Crystal record: Hf3Pd (P4/mmm)

The starting structure is a calculated one from the Alexandria database (agm003297149).

r2SCAN: meta-GGA DFT (our DFT code), gave the structure
HSE06: hybrid DFT (our DFT code), relaxed for itself

Computing times, on virtual CPUs of a shared AMD EPYC server
Method | k-points | One run
r2SCAN (our DFT code) | 11×11×5 | 31 s on 1 CPU
LAK (VASP) | 11×11×5 | not given
HSE12s (our DFT code) | 9×9×4 | 44 s on 4 CPUs
HSE06 (our DFT code) | 9×9×4 | 37 s on 4 CPUs
One run is the wall time to compute the 4-atom cell from scratch, at fixed geometry with those k-points, plus any analysis of its bands, orbitals and charges, which differs between methods.

The plasma energy is the unscreened one, from the bands' slopes on the Fermi surface, which was sampled on a fine grid of its own, and not on the k-mesh. It is not the plasmon's energy, which is shifted by transitions between bands. Among metals that have been measured, Drude fits to optical data mostly come within 10% of such values for simple and noble metals. They are up to about 40% lower for transition metals and their compounds, and lower still for strongly correlated ones. The mean over directions is a root mean square. Spin-orbit coupling can matter with Hf: in tests on metals with 5d elements, it lowered the plasma energy by 5% typically and 17% at most. The resistivity is only the part that phonons cause in a perfect, ordered crystal, by the Boltzmann equation with harmonic phonons and no thermal expansion. In tests, half of 74 compounds measured 1.1 to 2 times r2SCAN's value, or 1.2 to 2.1 times PBEsol's, in part from their defects. A quarter measured more, carbides often several times as much, and a few about a third less than was computed. Spin-orbit coupling is left out, and can matter with Hf: in tests with Ta, W, Re, Ir and Pt, leaving it out put the resistivity 4 to 36% low. The mean over directions is the inverse of the mean conductivity, and is near a polycrystal's value. HSE06 tends to make a metal's bands too wide and its moments too large, so a GGA is often nearer to measurement.

Property | r2SCAN | HSE06
Formation energy (eV/atom) | −0.347 | −0.365
Volume per atom (Å³) | 19.92 | 20.23
Resistivity from phonons at 300 K (mean over directions), in μΩ cm | 44.8 | n/a
Drude plasma energy (mean over directions), in eV | 3.92 | n/a

It has no band gap in r2SCAN, and the states at the Fermi level are mainly Hf d. It has none in HSE12s or HSE06 either.

At 0 K, r2SCAN finds no imaginary vibration in a supercell of 128 atoms.

The crystal is tetragonal (P4/mmm). Its primitive cell in POSCAR format:
Hf3Pd
1.0
3.2346 0 0
0 3.2346 0
0 0 7.6153
Pd Hf
1 3
Direct
0 0 0.5
0 0 0
0.5 0.5 0.2723
0.5 0.5 0.7277